Crystal record: Sn2GePb2 (R-3m)

This crystal was built from Sn2GeSi2 (R-3m; itself made from Si by substitution) by replacing Si by Pb.

How was it computed?
r2SCAN: meta-GGA DFT (our DFT code), gave the structure
PBEsol: plane-wave DFT (our DFT code), relaxed for itself
PET-MAD-S 1.6: machine-learned potential, relaxed for itself

Computing times, on virtual CPUs of a shared AMD EPYC server
Method | k-points | One run
r2SCAN (our DFT code) | 7×7×7 | 2.5 min on 1 CPU
PBEsol (our DFT code) | 7×7×7 | 96 s on 1 CPU
MS2 (VASP) | 7×7×7 | not given
HSE06 (our DFT code) | 7×7×7 | 91 s on 16 CPUs
HISS (our DFT code) | 7×7×7 | 2.1 min on 16 CPUs
PET-MAD-S 1.6 | n/a | under 1 s on 1 CPU
One run is the wall time to compute the 10-atom cell from scratch, at fixed geometry with those k-points, plus any analysis of its bands, orbitals and charges, which differs between methods.

A machine-learned potential finds that this structure, once disturbed, distorts and gains at least 88 meV per atom. The density of states is a broadened average over interpolated bands, and can be 20% or more from the value at the Fermi level itself.

Where are the atoms?
The crystal is trigonal (R-3m). Its primitive cell in POSCAR format:
Sn2GePb2
1.0
-4.5903 0 0
2.2952 -3.9754 0
2.2952 1.3251 19.3009
Pb Ge Sn
4 2 4
Direct
0.4513 0.7257 0.177
0.1618 0.0809 0.2426
0.8382 0.9191 0.7574
0.5487 0.2743 0.823
0.7433 0.8717 0.615
0.2567 0.1283 0.385
0.6493 0.3247 0.974
0.3507 0.6753 0.026
0.0497 0.5249 0.5746
0.9503 0.4751 0.4254

What is known of its stability?
At 0 K, r2SCAN finds no imaginary vibration at the zone centre. In r2SCAN it is unstable against its elements.

What does the calculation predict?
Property | r2SCAN | PBEsol | PET-MAD-S 1.6
Formation energy (eV/atom) | 0.152 | 0.198 | 0.144
Volume per atom (Å³) | 35.22 | 34.74 | 35.08
Bulk modulus (GPa) | n/a | 39 | 41
Density of states at E_F (states/eV per atom) | 0.19 | 0.21 | n/a
Shear modulus (GPa) | n/a | 16 | 18
Debye temperature from elasticity (K) | n/a | 155 | 165

It has no band gap in r2SCAN, and the states at the Fermi level are mainly Pb p and Sn p. It has none in HSE06 or HISS either. TM in the program VASP has no result, as its relaxation didn't settle in 14 steps.